Relaxed structures: PtI2

Films of PtI2 were cut with (010) or (110) faces. Each has the bulk's composition, and bare surfaces. The in-plane lattice was held at the bulk's, and all atoms relaxed.

The (010) surface of PtI2 (P21/c), 12.8 Å film, relaxed in PBEsol (VASP):
18
Lattice="6.8651 -0.0002 0 -1.7447 6.5136 0 0 0 24.2723" pbc="T T F"
I 5.355 0 6.737
I 0.784 3.553 7.256
Pt 5.454 4.872 7.264
I 4.143 3.38 8.901
Pt 2.15 5.035 8.931
I 1.829 0.099 9.257
I 3.285 6.483 10.829
Pt 3.058 1.637 11.055
I 0.878 3.06 11.347
I 4.311 3.06 12.925
Pt -0.375 1.637 13.217
I -0.148 6.483 13.443
I 5.262 0.099 15.015
Pt -1.283 5.035 15.341
I 0.711 3.38 15.371
I 4.217 3.553 17.016
Pt 2.022 4.872 17.008
I 1.922 0 17.536

The (110) surface of PtI2 (P21/c), 10.3 Å film, relaxed in PBEsol (VASP):
24
Lattice="6.8651 -0.0001 0 -1.7447 10.7154 0 0 0 22.5785" pbc="T T F"
I 3.352 6.509 7.053
I 0.795 0.993 7.183
I 2.504 10.496 8.115
Pt 5.538 2.097 8.191
I -0.13 4.467 8.218
Pt 1.352 7.347 8.391
I 3.545 3.283 9.298
Pt 2.084 0.466 9.409
Pt 4.727 5.712 9.394
I -0.852 8.096 9.38
I 2.669 6.757 10.668
I 0.109 1.25 10.9
I 1.522 10.628 11.679
I 5.827 5.12 11.911
Pt 1.292 0.696 13.17
I 2.483 3.781 13.199
Pt 3.769 6.165 13.185
I 4.952 8.594 13.28
Pt 0.28 4.53 14.188
I 1.761 7.41 14.361
Pt 2.958 9.78 14.387
I 5.992 1.381 14.464
I 2.581 0.169 15.396
I 5.145 5.369 15.526
